Relaxed structures: Au3In

In Au3In, every In atom was replaced by Pd or Bi. Each began in the structure of Au3In, and the atoms and the lattice relaxed within its symmetry.

Au3Pd (Pmmn), relaxed in PBE (VASP):
{"group": "Pmmn", "origin": 2, "cell": {"a": 4.815, "b": 5.77, "c": 4.969}, "sites": [["Au", "2b", 0.25, 0.75, 0.3354], ["Au", "4e", 0.25, 0.5002, 0.8307], ["Pd", "2a", 0.25, 0.25, 0.3309]]}

Au3Bi (Pmmn), relaxed in PBE (VASP):
{"group": "Pmmn", "origin": 2, "cell": {"a": 4.639, "b": 5.951, "c": 6.213}, "sites": [["Au", "2b", 0.25, 0.75, 0.2633], ["Au", "4e", 0.25, 0.5031, 0.856], ["Bi", "2a", 0.25, 0.25, 0.3926]]}

Au3Pd (Pmmn), held on the lattice of Au3In, relaxed in PBE (VASP):
{"group": "Pmmn", "origin": 2, "cell": {"a": 4.783, "b": 6.039, "c": 5.247}, "sites": [["Au", "2b", 0.25, 0.75, 0.3393], ["Au", "4e", 0.25, 0.5009, 0.8308], ["Pd", "2a", 0.25, 0.25, 0.3313]]}
